Relaxed structures: Fe5Al3B2

One point defect at a time was put into Fe5Al3B2: Al vacancy (15-fold site); Fe vacancy (4-fold site). The perfect cell has 40 atoms. Its lattice was held, and the atoms relaxed.

Fe5Al3B2 (P4/mbm), spin-polarized, relaxed in r2SCAN:
{"group": "P4/mbm", "cell": {"a": 8.589, "c": 2.882}, "sites": [["Al", "2a", 0, 0, 0], ["Al", "4g", 0.1718, 0.6718, 0], ["B", "4g", 0.1226, 0.3774, 0], ["Fe", "2c", 0, 0.5, 0.5], ["Fe", "8j", 0.0689, 0.2168, 0.5]]}

Fe5Al3B2 (P4/mbm), spin-polarized, relaxed in r2SCAN+rVV10:
{"group": "P4/mbm", "cell": {"a": 8.506, "c": 2.904}, "sites": [["Al", "2a", 0, 0, 0], ["Al", "4g", 0.1719, 0.6719, 0], ["B", "4g", 0.1229, 0.3771, 0], ["Fe", "2c", 0, 0.5, 0.5], ["Fe", "8j", 0.0693, 0.2162, 0.5]]}

A neutral Al vacancy (15-fold site) in Fe5Al3B2 (P4/mbm), 40-atom cell, spin-polarized, relaxed in r2SCAN:
{"group": "Amm2", "cell": {"a": 5.764, "b": 12.147, "c": 12.147}, "sites": [["Al", "2a", 0, 0, 0.3217], ["Al", "2b", 0.5, 0, 0.326], ["Al", "2b", 0.5, 0, 0.675], ["Al", "4d", 0, 0.1714, 0.9966], ["Al", "4d", 0, 0.2435, 0.2536], ["Al", "4e", 0.5, 0.1715, 0.9968], ["Al", "4e", 0.5, 0.2443, 0.2548], ["B", "2a", 0, 0, 0.1146], ["B", "2a", 0, 0, 0.8703], ["B", "2b", 0.5, 0, 0.1146], ["B", "2b", 0.5, 0, 0.8703], ["B", "4d", 0, 0.1267, 0.5076], ["B", "4e", 0.5, 0.1217, 0.5064], ["Fe", "4c", 0.2378, 0, 0.5075], ["Fe", "4c", 0.2509, 0, 0.9932], ["Fe", "8f", 0.2467, 0.1077, 0.8191], ["Fe", "8f", 0.2503, 0.1801, 0.6112], ["Fe", "8f", 0.2507, 0.1713, 0.3972], ["Fe", "8f", 0.2509, 0.1052, 0.1721]]}

A neutral Al vacancy (15-fold site) in Fe5Al3B2 (P4/mbm), 40-atom cell, spin-polarized, relaxed in PBEsol:
{"group": "Amm2", "cell": {"a": 5.543, "b": 12.103, "c": 12.103}, "sites": [["Al", "2a", 0, 0, 0.3193], ["Al", "2b", 0.5, 0, 0.3221], ["Al", "2b", 0.5, 0, 0.6748], ["Al", "4d", 0, 0.1757, 0.9933], ["Al", "4d", 0, 0.2415, 0.2573], ["Al", "4e", 0.5, 0.1769, 0.9931], ["Al", "4e", 0.5, 0.2431, 0.2574], ["B", "2a", 0, 0, 0.1191], ["B", "2a", 0, 0, 0.8717], ["B", "2b", 0.5, 0, 0.119], ["B", "2b", 0.5, 0, 0.8715], ["B", "4d", 0, 0.1289, 0.5076], ["B", "4e", 0.5, 0.1219, 0.5077], ["Fe", "4c", 0.2361, 0, 0.509], ["Fe", "4c", 0.2511, 0, 0.9941], ["Fe", "8f", 0.246, 0.106, 0.8148], ["Fe", "8f", 0.2494, 0.178, 0.6146], ["Fe", "8f", 0.2513, 0.1076, 0.1694], ["Fe", "8f", 0.2523, 0.1685, 0.3981]]}

A neutral Al vacancy (15-fold site) in Fe5Al3B2 (P4/mbm), 40-atom cell, spin-polarized, relaxed in r2SCAN+rVV10:
{"group": "Amm2", "cell": {"a": 5.809, "b": 12.03, "c": 12.03}, "sites": [["Al", "2a", 0, 0, 0.3232], ["Al", "2b", 0.5, 0, 0.3278], ["Al", "2b", 0.5, 0, 0.6737], ["Al", "4d", 0, 0.1717, 0.9969], ["Al", "4d", 0, 0.2441, 0.2531], ["Al", "4e", 0.5, 0.1719, 0.9971], ["Al", "4e", 0.5, 0.2454, 0.2541], ["B", "2a", 0, 0, 0.1166], ["B", "2a", 0, 0, 0.8712], ["B", "2b", 0.5, 0, 0.1165], ["B", "2b", 0.5, 0, 0.8713], ["B", "4d", 0, 0.1268, 0.5061], ["B", "4e", 0.5, 0.1212, 0.5051], ["Fe", "4c", 0.2364, 0, 0.5069], ["Fe", "4c", 0.2509, 0, 0.9945], ["Fe", "8f", 0.2463, 0.1076, 0.8188], ["Fe", "8f", 0.2498, 0.1798, 0.6106], ["Fe", "8f", 0.2512, 0.1723, 0.3962], ["Fe", "8f", 0.2513, 0.1057, 0.1734]]}

A neutral Fe vacancy (4-fold site) in Fe5Al3B2 (P4/mbm), 40-atom cell, spin-polarized, relaxed in r2SCAN (doubtful):
{"group": "Cmmm", "cell": {"a": 12.147, "b": 12.147, "c": 5.764}, "sites": [["Al", "8m", 0.25, 0.25, 0.2459], ["Al", "8n", 0, 0.3371, 0.2438], ["Al", "8o", 0.1683, 0, 0.2483], ["B", "8n", 0, 0.1221, 0.2506], ["B", "8o", 0.1159, 0.5, 0.2472], ["Fe", "2a", 0, 0, 0], ["Fe", "2c", 0, 0.5, 0.5], ["Fe", "2d", 0, 0, 0.5], ["Fe", "8p", 0.1034, 0.1823, 0], ["Fe", "8p", 0.1742, 0.3981, 0], ["Fe", "8q", 0.1056, 0.1801, 0.5], ["Fe", "8q", 0.1774, 0.3945, 0.5]]}

A neutral Fe vacancy (4-fold site) in Fe5Al3B2 (P4/mbm), 40-atom cell, spin-polarized, relaxed in PBEsol:
{"group": "Cmmm", "cell": {"a": 12.103, "b": 12.103, "c": 5.543}, "sites": [["Al", "8m", 0.25, 0.25, 0.2505], ["Al", "8n", 0, 0.3226, 0.2476], ["Al", "8o", 0.1789, 0, 0.2507], ["B", "8n", 0, 0.1231, 0.2504], ["B", "8o", 0.1242, 0.5, 0.2448], ["Fe", "2a", 0, 0, 0], ["Fe", "2c", 0, 0.5, 0.5], ["Fe", "2d", 0, 0, 0.5], ["Fe", "8p", 0.1069, 0.1756, 0], ["Fe", "8p", 0.1701, 0.3932, 0], ["Fe", "8q", 0.1073, 0.1747, 0.5], ["Fe", "8q", 0.1681, 0.3923, 0.5]]}

A neutral Fe vacancy (4-fold site) in Fe5Al3B2 (P4/mbm), 40-atom cell, spin-polarized, relaxed in r2SCAN+rVV10 (doubtful):
{"group": "Cmmm", "cell": {"a": 12.03, "b": 12.03, "c": 5.809}, "sites": [["Al", "8m", 0.25, 0.25, 0.2454], ["Al", "8n", 0, 0.3351, 0.2445], ["Al", "8o", 0.1709, 0, 0.2475], ["B", "8n", 0, 0.123, 0.2506], ["B", "8o", 0.1156, 0.5, 0.2474], ["Fe", "2a", 0, 0, 0], ["Fe", "2c", 0, 0.5, 0.5], ["Fe", "2d", 0, 0, 0.5], ["Fe", "8p", 0.1048, 0.1799, 0], ["Fe", "8p", 0.1733, 0.3972, 0], ["Fe", "8q", 0.1068, 0.1779, 0.5], ["Fe", "8q", 0.1772, 0.3934, 0.5]]}
